Relaxed structures: Ge4Si

In Ge4Si, one Si atom in 14 was replaced by Al or P. All runs used one cell of 70 atoms, in which the atoms and the lattice relaxed.

Ge4Si (R-3m), relaxed in r2SCAN:
{"group": "R-3m", "cell": {"a": 3.973, "c": 48.697}, "sites": [["Ge", "6c", 0, 0, 0.1243], ["Ge", "6c", 0, 0, 0.2743], ["Ge", "6c", 0, 0, 0.3248], ["Ge", "6c", 0, 0, 0.4749], ["Si", "6c", 0, 0, 0.075]]}

Al substituting for Si in Ge4Si (R-3m), 1 in 14, relaxed in r2SCAN:
{"group": "R3", "cell": {"a": 10.518, "c": 48.776}, "sites": [["Al", "3a", 0, 0, 0.9318], ["Ge", "3a", 0, 0, 0.1314], ["Ge", "3a", 0, 0, 0.1819], ["Ge", "3a", 0, 0, 0.3319], ["Ge", "3a", 0, 0, 0.3822], ["Ge", "3a", 0, 0, 0.5325], ["Ge", "3a", 0, 0, 0.583], ["Ge", "3a", 0, 0, 0.7329], ["Ge", "3a", 0, 0, 0.9819], ["Ge", "9b", 0.0439, 0.2362, 0.2497], ["Ge", "9b", 0.0469, 0.2379, 0.1992], ["Ge", "9b", 0.0476, 0.2379, 0.7982], ["Ge", "9b", 0.0477, 0.2372, 0.8487], ["Ge", "9b", 0.0477, 0.2372, 0.9991], ["Ge", "9b", 0.0477, 0.239, 0.6479], ["Ge", "9b", 0.0481, 0.2396, 0.0492], ["Ge", "9b", 0.0488, 0.2383, 0.3997], ["Ge", "9b", 0.1398, 0.7159, 0.5827], ["Ge", "9b", 0.1409, 0.7151, 0.5325], ["Ge", "9b", 0.1426, 0.7146, 0.9813], ["Ge", "9b", 0.1427, 0.7138, 0.3822], ["Ge", "9b", 0.143, 0.7142, 0.3319], ["Ge", "9b", 0.1432, 0.7145, 0.7329], ["Ge", "9b", 0.1438, 0.7154, 0.1313], ["Ge", "9b", 0.144, 0.7156, 0.1816], ["Si", "3a", 0, 0, 0.7821], ["Si", "9b", 0.0472, 0.2373, 0.5986], ["Si", "9b", 0.0488, 0.2386, 0.4488], ["Si", "9b", 0.1398, 0.7103, 0.9319], ["Si", "9b", 0.1429, 0.7144, 0.7821]]}

Al substituting for Si in Ge4Si (R-3m), 1 in 14, relaxed in PBEsol:
{"group": "R3", "cell": {"a": 10.512, "c": 48.762}, "sites": [["Al", "3a", 0, 0, 0.2111], ["Ge", "3a", 0, 0, 0.0114], ["Ge", "3a", 0, 0, 0.161], ["Ge", "3a", 0, 0, 0.4099], ["Ge", "3a", 0, 0, 0.5598], ["Ge", "3a", 0, 0, 0.6103], ["Ge", "3a", 0, 0, 0.7606], ["Ge", "3a", 0, 0, 0.811], ["Ge", "3a", 0, 0, 0.961], ["Ge", "9b", 0.047, 0.8093, 0.4274], ["Ge", "9b", 0.0474, 0.8097, 0.4777], ["Ge", "9b", 0.0479, 0.8099, 0.0766], ["Ge", "9b", 0.048, 0.8093, 0.8283], ["Ge", "9b", 0.0484, 0.8075, 0.277], ["Ge", "9b", 0.0489, 0.8106, 0.6782], ["Ge", "9b", 0.049, 0.8108, 0.6279], ["Ge", "9b", 0.0494, 0.8063, 0.2268], ["Ge", "9b", 0.1408, 0.4307, 0.5598], ["Ge", "9b", 0.1417, 0.4269, 0.7603], ["Ge", "9b", 0.1419, 0.4276, 0.1617], ["Ge", "9b", 0.1423, 0.4288, 0.6103], ["Ge", "9b", 0.1431, 0.4288, 0.0113], ["Ge", "9b", 0.1439, 0.4295, 0.8104], ["Ge", "9b", 0.1439, 0.4295, 0.9608], ["Ge", "9b", 0.144, 0.4283, 0.4098], ["Si", "3a", 0, 0, 0.3607], ["Si", "9b", 0.0433, 0.8062, 0.8776], ["Si", "9b", 0.0477, 0.8095, 0.0274], ["Si", "9b", 0.143, 0.4295, 0.211], ["Si", "9b", 0.1435, 0.428, 0.3607]]}

P substituting for Si in Ge4Si (R-3m), 1 in 14, relaxed in r2SCAN:
{"group": "R3", "cell": {"a": 10.538, "c": 48.627}, "sites": [["Ge", "3a", 0, 0, 0.0391], ["Ge", "3a", 0, 0, 0.1892], ["Ge", "3a", 0, 0, 0.2395], ["Ge", "3a", 0, 0, 0.3896], ["Ge", "3a", 0, 0, 0.44], ["Ge", "3a", 0, 0, 0.59], ["Ge", "3a", 0, 0, 0.8387], ["Ge", "3a", 0, 0, 0.9885], ["Ge", "9b", 0.0469, 0.238, 0.2566], ["Ge", "9b", 0.0473, 0.237, 0.9059], ["Ge", "9b", 0.0474, 0.2371, 0.5053], ["Ge", "9b", 0.0477, 0.2383, 0.6551], ["Ge", "9b", 0.0477, 0.239, 0.7057], ["Ge", "9b", 0.0478, 0.2395, 0.8553], ["Ge", "9b", 0.0483, 0.2381, 0.0562], ["Ge", "9b", 0.0494, 0.2388, 0.1067], ["Ge", "9b", 0.1414, 0.7144, 0.4401], ["Ge", "9b", 0.1422, 0.7136, 0.9886], ["Ge", "9b", 0.1423, 0.7135, 0.0393], ["Ge", "9b", 0.1427, 0.7142, 0.5899], ["Ge", "9b", 0.1428, 0.7143, 0.1892], ["Ge", "9b", 0.1428, 0.7135, 0.8386], ["Ge", "9b", 0.143, 0.7146, 0.2395], ["Ge", "9b", 0.1442, 0.7139, 0.3894], ["P", "3a", 0, 0, 0.7892], ["Si", "3a", 0, 0, 0.6393], ["Si", "9b", 0.0464, 0.2377, 0.4561], ["Si", "9b", 0.0469, 0.2379, 0.3059], ["Si", "9b", 0.1429, 0.7142, 0.6393], ["Si", "9b", 0.1451, 0.716, 0.7894]]}

P substituting for Si in Ge4Si (R-3m), 1 in 14, relaxed in PBEsol:
{"group": "R3", "cell": {"a": 10.533, "c": 48.61}, "sites": [["Ge", "3a", 0, 0, 0.1038], ["Ge", "3a", 0, 0, 0.1543], ["Ge", "3a", 0, 0, 0.3043], ["Ge", "3a", 0, 0, 0.5529], ["Ge", "3a", 0, 0, 0.7028], ["Ge", "3a", 0, 0, 0.7534], ["Ge", "3a", 0, 0, 0.9035], ["Ge", "3a", 0, 0, 0.9538], ["Ge", "9b", 0.0467, 0.2379, 0.9709], ["Ge", "9b", 0.0472, 0.2369, 0.6202], ["Ge", "9b", 0.0474, 0.2371, 0.2196], ["Ge", "9b", 0.0477, 0.2383, 0.3694], ["Ge", "9b", 0.0478, 0.2391, 0.42], ["Ge", "9b", 0.0478, 0.2396, 0.5696], ["Ge", "9b", 0.0483, 0.2381, 0.7704], ["Ge", "9b", 0.05, 0.2392, 0.8209], ["Ge", "9b", 0.1418, 0.7141, 0.1544], ["Ge", "9b", 0.1421, 0.7134, 0.7029], ["Ge", "9b", 0.1422, 0.7134, 0.7536], ["Ge", "9b", 0.1426, 0.7141, 0.3043], ["Ge", "9b", 0.1428, 0.7143, 0.9035], ["Ge", "9b", 0.1428, 0.7134, 0.5529], ["Ge", "9b", 0.143, 0.7147, 0.9539], ["Ge", "9b", 0.1444, 0.7138, 0.1037], ["P", "3a", 0, 0, 0.5036], ["Si", "3a", 0, 0, 0.3536], ["Si", "9b", 0.0467, 0.2378, 0.1704], ["Si", "9b", 0.0468, 0.2378, 0.0203], ["Si", "9b", 0.1429, 0.7142, 0.3536], ["Si", "9b", 0.1455, 0.7166, 0.5037]]}
